Relaxed structures: ZrAl3

The amount of Ga in ZrAl3 was varied, by putting it in place of one Al atom (site 2 of 3) in cells of 32, 16 and 8 atoms. In each cell the atoms and the lattice relaxed.

ZrAl3 (I4/mmm), relaxed in r2SCAN (VASP):
{"group": "I4/mmm", "cell": {"a": 3.998, "c": 17.218}, "sites": [["Al", "4c", 0, 0.5, 0], ["Al", "4d", 0, 0.5, 0.25], ["Al", "4e", 0, 0, 0.3745], ["Zr", "4e", 0, 0, 0.1187]]}

Ga substituting for Al (site 2 of 3) in ZrAl3 (I4/mmm), 4.17% Ga, relaxed in r2SCAN (VASP):
32
Lattice="7.987 0.0016 0.0007 -0.0016 -7.987 0.0007 1.9956 -1.9956 -8.6192" pbc="T T T"
Al 3.992 -5.987 -8.617
Al 7.985 -5.987 -8.617
Zr 1.998 -5.988 -6.569
Zr 5.985 -5.988 -6.571
Zr 1.995 -1.996 -6.569
Zr 5.989 -1.995 -6.57
Al 3.991 -7.991 -6.474
Al 7.985 -7.981 -6.459
Al 3.992 -3.987 -6.472
Al 7.986 -3.995 -6.458
Al 1.995 -7.986 -4.309
Al 5.989 -7.985 -4.31
Ga 3.992 -5.989 -4.309
Al 7.985 -5.988 -4.313
Al 1.996 -3.992 -4.308
Al 5.989 -3.992 -4.309
Al 3.993 -1.996 -4.305
Al 7.986 -1.995 -4.309
Al 2 -1.996 -2.159
Al 5.986 -1.995 -2.16
Al 1.99 -5.99 -2.144
Al 5.994 -5.989 -2.146
Zr 3.993 -7.983 -2.049
Zr 7.985 -7.986 -2.049
Zr 3.993 -3.996 -2.047
Zr 7.986 -3.992 -2.047
Al 3.994 -5.989 -0.001
Al 7.984 -5.989 0.002
Al 3.994 -1.996 -0.001
Al 7.985 -1.995 0.001
Al 1.997 -0.001 0
Al 5.99 0 0.001

Ga substituting for Al (site 2 of 3) in ZrAl3 (I4/mmm), 4.17% Ga, relaxed in PBE (VASP):
32
Lattice="8.0233 0.0013 0.0007 -0.0013 -8.0233 0.0007 2.0048 -2.0048 -8.68" pbc="T T T"
Al 4.01 -6.015 -8.677
Al 8.022 -6.014 -8.678
Zr 2.007 -6.016 -6.615
Zr 6.014 -6.016 -6.617
Zr 2.005 -2.006 -6.614
Zr 6.017 -2.005 -6.616
Al 4.01 -8.028 -6.524
Al 8.022 -8.019 -6.512
Al 4.011 -4.005 -6.522
Al 8.022 -4.013 -6.511
Al 2.003 -8.024 -4.339
Al 6.018 -8.023 -4.34
Ga 4.01 -6.017 -4.339
Al 8.021 -6.016 -4.344
Al 2.003 -4.009 -4.339
Al 6.019 -4.008 -4.339
Al 4.011 -2.006 -4.335
Al 8.022 -2.005 -4.339
Al 1.999 -6.017 -2.155
Al 6.022 -6.016 -2.156
Al 2.008 -2.005 -2.166
Al 6.014 -2.005 -2.167
Zr 4.011 -8.02 -2.064
Zr 8.021 -8.022 -2.065
Zr 4.011 -4.013 -2.062
Zr 8.022 -4.01 -2.063
Al 4.012 -6.017 -0.001
Al 8.021 -6.016 0.001
Al 4.013 -2.005 0
Al 8.022 -2.005 0.001
Al 2.006 -0.001 0
Al 6.018 -0.001 0.001

Ga substituting for Al (site 2 of 3) in ZrAl3 (I4/mmm), 8.33% Ga, relaxed in r2SCAN (VASP):
{"group": "C222", "cell": {"a": 5.65, "b": 17.211, "c": 5.65}, "sites": [["Al", "2a", 0, 0, 0], ["Al", "2b", 0, 0.5, 0], ["Al", "2c", 0, 0.5, 0.5], ["Al", "4g", 0, 0.2501, 0], ["Al", "4h", 0, 0.2499, 0.5], ["Al", "8l", 0.249, 0.3748, 0.2489], ["Ga", "2d", 0, 0, 0.5], ["Zr", "8l", 0.2497, 0.1312, 0.7496]]}

Ga substituting for Al (site 2 of 3) in ZrAl3 (I4/mmm), 8.33% Ga, relaxed in PBE (VASP):
{"group": "C222", "cell": {"a": 5.676, "b": 17.338, "c": 5.676}, "sites": [["Al", "2a", 0, 0, 0], ["Al", "2b", 0, 0.5, 0], ["Al", "2c", 0, 0.5, 0.5], ["Al", "4g", 0, 0.2501, 0], ["Al", "4h", 0, 0.2499, 0.5], ["Al", "8l", 0.249, 0.3744, 0.2489], ["Ga", "2d", 0, 0, 0.5], ["Zr", "8l", 0.2498, 0.1312, 0.7496]]}

Ga substituting for Al (site 2 of 3) in ZrAl3 (I4/mmm), 16.7% Ga, relaxed in r2SCAN (VASP):
8
Lattice="0.0005 3.9878 0.0003 3.9878 0.0005 0.0003 1.9936 1.9936 -8.6154" pbc="T T T"
Al 3.988 1.994 -8.612
Zr 1.994 1.994 -6.561
Al 3.988 3.988 -6.484
Ga 3.988 1.994 -4.307
Al 1.994 3.988 -4.307
Al 1.994 1.994 -2.131
Zr 3.988 3.988 -2.054
Al 3.988 1.994 -0.003

Ga substituting for Al (site 2 of 3) in ZrAl3 (I4/mmm), 16.7% Ga, relaxed in PBE (VASP):
8
Lattice="0.0005 4.0089 0.0003 4.0089 0.0005 0.0003 2.0041 2.0041 -8.6775" pbc="T T T"
Al 4.009 2.004 -8.674
Zr 2.004 2.004 -6.61
Al 4.009 4.009 -6.536
Ga 4.009 2.005 -4.338
Al 2.005 4.009 -4.338
Al 2.005 2.005 -2.141
Zr 4.009 4.009 -2.067
Al 4.009 2.005 -0.003

Ga substituting for Al (site 2 of 3) in ZrAl3 (I4/mmm), 16.7% Ga, relaxed in PBEsol (Quantum ESPRESSO):
8
Lattice="0.0005 3.9733 0.0002 3.9733 0.0005 0.0002 1.9865 1.9865 -8.5871" pbc="T T T"
Al 3.973 1.987 -8.584
Zr 1.986 1.986 -6.539
Al 3.973 3.973 -6.456
Ga 3.974 1.987 -4.293
Al 1.987 3.973 -4.293
Al 1.987 1.987 -2.131
Zr 3.974 3.974 -2.048
Al 3.973 1.987 -0.003
